Relaxed structures: LaY2ScO6

In LaY2ScO6, every Sc atom was replaced by Al, Ti, Ga or Lu. Each began in the structure of LaY2ScO6, and the atoms and the lattice relaxed within its symmetry.

LaY2ScO6 (P3m1), unstable to distortion according to a learned potential, relaxed in PBEsol (VASP):
{"group": "P3m1", "cell": {"a": 3.66, "c": 11.482}, "sites": [["La", "1b", "1/3", "2/3", 0.624], ["O", "1a", 0, 0, 0.0124], ["O", "1a", 0, 0, 0.4835], ["O", "1b", "1/3", "2/3", 0.3067], ["O", "1b", "1/3", "2/3", 0.8395], ["O", "1c", "2/3", "1/3", 0.1634], ["O", "1c", "2/3", "1/3", 0.6904], ["Sc", "1b", "1/3", "2/3", 0.1262], ["Y", "1c", "2/3", "1/3", 0.36], ["Y", "1c", "2/3", "1/3", 0.8939]]}

LaY2AlO6 (P3m1), unstable to distortion according to a learned potential, relaxed in PBEsol (VASP):
{"group": "P3m1", "cell": {"a": 3.616, "c": 11.342}, "sites": [["Al", "1b", "1/3", "2/3", 0.1311], ["La", "1b", "1/3", "2/3", 0.628], ["O", "1a", 0, 0, 0.0186], ["O", "1a", 0, 0, 0.476], ["O", "1b", "1/3", "2/3", 0.2941], ["O", "1b", "1/3", "2/3", 0.8434], ["O", "1c", "2/3", "1/3", 0.1528], ["O", "1c", "2/3", "1/3", 0.693], ["Y", "1c", "2/3", "1/3", 0.3565], ["Y", "1c", "2/3", "1/3", 0.9065]]}

LaY2TiO6 (P3m1), spin-polarized, unstable to distortion according to a learned potential, relaxed in PBEsol (VASP):
{"group": "P3m1", "cell": {"a": 3.664, "c": 11.133}, "sites": [["La", "1b", "1/3", "2/3", 0.6262], ["O", "1a", 0, 0, 0.0199], ["O", "1a", 0, 0, 0.4805], ["O", "1b", "1/3", "2/3", 0.3003], ["O", "1b", "1/3", "2/3", 0.8488], ["O", "1c", "2/3", "1/3", 0.1517], ["O", "1c", "2/3", "1/3", 0.6935], ["Ti", "1b", "1/3", "2/3", 0.1207], ["Y", "1c", "2/3", "1/3", 0.3541], ["Y", "1c", "2/3", "1/3", 0.9043]]}

LaY2LuO6 (P3m1), relaxed in PBEsol (VASP) (doubtful):
{"group": "P3m1", "cell": {"a": 3.684, "c": 11.609}, "sites": [["La", "1b", "1/3", "2/3", 0.6213], ["Lu", "1b", "1/3", "2/3", 0.1233], ["O", "1a", 0, 0, 0.0095], ["O", "1a", 0, 0, 0.4886], ["O", "1b", "1/3", "2/3", 0.3132], ["O", "1b", "1/3", "2/3", 0.8375], ["O", "1c", "2/3", "1/3", 0.1692], ["O", "1c", "2/3", "1/3", 0.6888], ["Y", "1c", "2/3", "1/3", 0.3624], ["Y", "1c", "2/3", "1/3", 0.8862]]}

LaY2AlO6 (P3m1), held on the lattice of LaY2ScO6, relaxed in PBEsol (VASP):
{"group": "P3m1", "cell": {"a": 3.66, "c": 11.483}, "sites": [["Al", "1b", "1/3", "2/3", 0.1329], ["La", "1b", "1/3", "2/3", 0.6293], ["O", "1a", 0, 0, 0.0174], ["O", "1a", 0, 0, 0.4752], ["O", "1b", "1/3", "2/3", 0.2941], ["O", "1b", "1/3", "2/3", 0.8434], ["O", "1c", "2/3", "1/3", 0.1538], ["O", "1c", "2/3", "1/3", 0.6914], ["Y", "1c", "2/3", "1/3", 0.3562], ["Y", "1c", "2/3", "1/3", 0.9062]]}
